Trigonal Ba2ZnO3 from first principles

This crystal was derived from Ca2MgO3 (P-3m1) by replacing Mg by Zn, then replacing Ca by Ba.

How was it computed?
PBEsol: plane-wave DFT (VASP), gave the structure
HSE06: hybrid DFT (VASP), relaxed for itself
SevenNet-0+D3(BJ): machine-learned potential, relaxed for itself

Computing times, on virtual CPUs of a shared Intel Xeon server
Method | k-points | One run
PBEsol (VASP) | 9×9×3 | not given
r2SCAN (GPAW) | 9×9×3 | 2.7 min on 4 CPUs
LMBJ (VASP) | 9×9×3 | not given
HSE06 (VASP) | 5×5×2 | not given
sX-LDA (VASP) | 5×5×2 | not given
RPA@r2SCAN (VASP) | n/a | not given
SevenNet-0+D3(BJ) | n/a | under 1 s on 1 CPU
One run is the wall time to compute the 6-atom cell from scratch, at fixed geometry with those k-points, plus any analysis of its bands, orbitals and charges, which differs between methods. Semilocal runs correct the energies, forces and stresses of HSE06 (VASP) and sX-LDA (VASP) for a coarse k-mesh, and a single run's time leaves them out. The RPA's time for a cell covers about twenty starts of its program, on the primitive cell and several k-meshes, which count as one run.

A machine-learned potential finds that this structure, once disturbed, distorts and gains at least 242 meV per atom. The HSE06 k-mesh is coarse, which can put its gap about 0.1 eV off.

Where are the atoms?
The crystal is trigonal (P-3m1). Its primitive cell in extended XYZ format, in Å:
6
Lattice="3.6145 0 0 -1.8073 3.1303 0 0 0 8.683" pbc="T T T"
O 0 0 4.342
O 0 2.087 7.627
O 1.807 1.043 1.056
Zn 0 0 0
Ba 0 2.087 2.663
Ba 1.807 1.043 6.02

What does the calculation predict?
Property | PBEsol | HSE06 | SevenNet-0+D3(BJ)
Band gap (eV) | 1.92 | 3.38 | n/a
Formation energy (eV/atom) | −2.020 | −1.975 | −2.047
Volume per atom (Å³) | 16.37 | 16.70 | 16.95
Harmonic-mean electron mass (m_e) | 0.344 | 0.366 | n/a
Harmonic-mean hole mass (m_e) | 0.94 | 0.92 | n/a
Mean electronic permittivity | 5.15 | n/a | n/a

In PBEsol the gap is indirect; the valence edge is mainly O p. LMBJ in the program VASP disagrees on the harmonic-mean electron mass, giving 0.825 m_e. The hybrid sX-LDA in the program VASP disagrees on the harmonic-mean electron mass, giving 0.633 m_e.

What has been measured?
A sample of this composition has been made, with a cell that fits C2/c (quoted by Materials Cloud (n.d.)).

What is known of its stability?
At 0 K, PBEsol finds it unstable against strain. The RPA's numerical error is about 5 meV per atom in a crystal with a clear gap and 15 in one without, or at times three times that, so it doesn't resolve smaller differences. In RPA@r2SCAN (VASP), at the PBEsol geometry and so with some strain energy, this crystal's formation energy from the elements is −2.175 eV/atom.